TiMo3Se8 (P-6m2)

TiMo3Se8 was built from WMo3Te8 (P-6m2; itself made from MoTe2 by substitution) by replacing Te by Se, then replacing W by Ti.

The geometry is from rev-vdW-DF2 (VASP, 450 eV cutoff) under symmetry constraints. Single-point runs followed with the hybrid HSE06 (VASP).

Computing times, on virtual CPUs of a shared server
Method | k-points | One run
rev-vdW-DF2 (VASP) | 10×10×1 | 3 min on 8 CPUs
HSE06 (VASP) | 6×6×1 | 20 min on 12 CPUs
One run is the wall time to compute the 12-atom cell from scratch, at fixed geometry with those k-points, plus any analysis of its bands, orbitals and charges, which differs between methods.

Hexagonal, P-6m2 (No. 187), with a = 3.342 Å, c = 25.797 Å
Mo 2i (2/3, 1/3, 0.2497), 1d (1/3, 2/3, 1/2)
Se 2i (2/3, 1/3, 0.4355), 2h (1/3, 2/3, 0.1852), 2h (1/3, 2/3, 0.3141), 2i (2/3, 1/3, 0.0640)
Ti 1c (1/3, 2/3, 0)

Ti has 6 Se at 2.54 Å; Mo has 6 Se at 2.55 Å.

Band gap (eV): rev-vdW-DF2 gives 0.00, HSE06 gives 0.11
Formation energy (eV/atom): rev-vdW-DF2 gives −0.758
Volume per atom (Å³): rev-vdW-DF2 gives 20.79

It has no band gap in rev-vdW-DF2.